Relaxed structures: Sc3CoAg2

Biaxial strain was applied to Sc3CoAg2 in the (001) plane. Positive strain is tensile. Indices refer to the conventional cell of the ordered crystal (P4/mmm). The atoms and the rest of the lattice relaxed, so that the only stress is the imposed one.

Sc3CoAg2 (P4/mmm), +0.75% biaxial strain in the (001) plane, spin-polarized, relaxed in PBEsol (VASP):
{"group": "P4/mmm", "cell": {"a": 3.207, "c": 10.397}, "sites": [["Ag", "2h", 0.5, 0.5, 0.1776], ["Co", "1d", 0.5, 0.5, 0.5], ["Sc", "1a", 0, 0, 0], ["Sc", "2g", 0, 0, 0.3569]]}

Sc3CoAg2 (P4/mmm), +1.5% biaxial strain in the (001) plane, spin-polarized, relaxed in PBEsol (VASP):
{"group": "P4/mmm", "cell": {"a": 3.231, "c": 10.298}, "sites": [["Ag", "2h", 0.5, 0.5, 0.1773], ["Co", "1d", 0.5, 0.5, 0.5], ["Sc", "1a", 0, 0, 0], ["Sc", "2g", 0, 0, 0.3561]]}

Sc3CoAg2 (P4/mmm), +2.25% biaxial strain in the (001) plane, spin-polarized, relaxed in PBEsol (VASP):
{"group": "P4/mmm", "cell": {"a": 3.255, "c": 10.191}, "sites": [["Ag", "2h", 0.5, 0.5, 0.177], ["Co", "1d", 0.5, 0.5, 0.5], ["Sc", "1a", 0, 0, 0], ["Sc", "2g", 0, 0, 0.3552]]}

Sc3CoAg2 (P4/mmm), +2.25% biaxial strain in the (001) plane, other dimensions held, spin-polarized, relaxed in PBEsol (VASP):
{"group": "P4/mmm", "cell": {"a": 3.255, "c": 10.489}, "sites": [["Ag", "2h", 0.5, 0.5, 0.1771], ["Co", "1d", 0.5, 0.5, 0.5], ["Sc", "1a", 0, 0, 0], ["Sc", "2g", 0, 0, 0.357]]}
